Relaxed structures: TaNb2C3

In TaNb2C3, every Ta atom was replaced by Ti or Zr. Each began in the structure of TaNb2C3, and the atoms and the lattice relaxed within its symmetry.

TaNb2C3 (P-3m1), relaxed in PBE (VASP):
{"group": "P-3m1", "cell": {"a": 3.18, "c": 7.792}, "sites": [["C", "1a", 0, 0, 0], ["C", "2d", "1/3", "2/3", 0.337], ["Nb", "2d", "1/3", "2/3", 0.8344], ["Ta", "1b", 0, 0, 0.5]]}

TiNb2C3 (P-3m1), relaxed in PBEsol (our DFT code):
{"group": "P-3m1", "cell": {"a": 3.115, "c": 7.609}, "sites": [["C", "1a", 0, 0, 0], ["C", "2d", "1/3", "2/3", 0.339], ["Nb", "2d", "1/3", "2/3", 0.83], ["Ti", "1b", 0, 0, 0.5]]}

TiNb2C3 (P-3m1), relaxed in PBE (VASP):
{"group": "P-3m1", "cell": {"a": 3.151, "c": 7.702}, "sites": [["C", "1a", 0, 0, 0], ["C", "2d", "1/3", "2/3", 0.3397], ["Nb", "2d", "1/3", "2/3", 0.8301], ["Ti", "1b", 0, 0, 0.5]]}

TiNb2C3 (P-3m1), relaxed in r2SCAN (our DFT code):
{"group": "P-3m1", "cell": {"a": 3.138, "c": 7.667}, "sites": [["C", "1a", 0, 0, 0], ["C", "2d", "1/3", "2/3", 0.3385], ["Nb", "2d", "1/3", "2/3", 0.8304], ["Ti", "1b", 0, 0, 0.5]]}

ZrNb2C3 (P-3m1), relaxed in PBE (VASP):
{"group": "P-3m1", "cell": {"a": 3.234, "c": 7.897}, "sites": [["C", "1a", 0, 0, 0], ["C", "2d", "1/3", "2/3", 0.3254], ["Nb", "2d", "1/3", "2/3", 0.8401], ["Zr", "1b", 0, 0, 0.5]]}

ZrNb2C3 (P-3m1), held on the lattice of TaNb2C3, relaxed in PBEsol (our DFT code):
{"group": "P-3m1", "cell": {"a": 3.144, "c": 7.706}, "sites": [["C", "1a", 0, 0, 0], ["C", "2d", "1/3", "2/3", 0.3239], ["Nb", "2d", "1/3", "2/3", 0.8391], ["Zr", "1b", 0, 0, 0.5]]}

ZrNb2C3 (P-3m1), held on the lattice of TaNb2C3, relaxed in PBE (VASP):
{"group": "P-3m1", "cell": {"a": 3.18, "c": 7.793}, "sites": [["C", "1a", 0, 0, 0], ["C", "2d", "1/3", "2/3", 0.3256], ["Nb", "2d", "1/3", "2/3", 0.8394], ["Zr", "1b", 0, 0, 0.5]]}

ZrNb2C3 (P-3m1), held on the lattice of TaNb2C3, relaxed in r2SCAN (our DFT code):
{"group": "P-3m1", "cell": {"a": 3.164, "c": 7.756}, "sites": [["C", "1a", 0, 0, 0], ["C", "2d", "1/3", "2/3", 0.324], ["Nb", "2d", "1/3", "2/3", 0.8395], ["Zr", "1b", 0, 0, 0.5]]}
